Relaxed structures: Ni7Pt

In Ni7Pt, every Pt atom was replaced by Fe, Cu or Pd. Each began in the structure of Ni7Pt, and the atoms and the lattice relaxed within its symmetry.

Ni7Pt (Fm-3m), spin-polarized, relaxed in PBEsol (VASP):
{"group": "Fm-3m", "cell": {"a": 7.078}, "sites": [["Ni", "4b", 0, 0, 0.5], ["Ni", "24d", 0, 0.25, 0.25], ["Pt", "4a", 0, 0, 0]]}

FeNi7 (Fm-3m), spin-polarized, relaxed in PBEsol (VASP):
{"group": "Fm-3m", "cell": {"a": 6.949}, "sites": [["Fe", "4a", 0, 0, 0], ["Ni", "4b", 0, 0, 0.5], ["Ni", "24d", 0, 0.25, 0.25]]}

CuNi7 (Fm-3m), spin-polarized, relaxed in PBE (Quantum ESPRESSO):
{"group": "Fm-3m", "cell": {"a": 7.055}, "sites": [["Cu", "4a", 0, 0, 0], ["Ni", "4b", 0, 0, 0.5], ["Ni", "24d", 0, 0.25, 0.25]]}
